Relaxed structures: GaAlAs2

Hydrostatic pressure was applied to GaAlAs2. The atoms and the lattice relaxed at each pressure.

GaAlAs2 (R3m), at 2 GPa, relaxed in LDA (GPAW):
{"group": "R3m", "cell": {"a": 3.952, "c": 19.35}, "sites": [["Al", "3a", 0, 0, 0.4997], ["As", "3a", 0, 0, 0.1254], ["As", "3a", 0, 0, 0.6248], ["Ga", "3a", 0, 0, 0.0002]]}
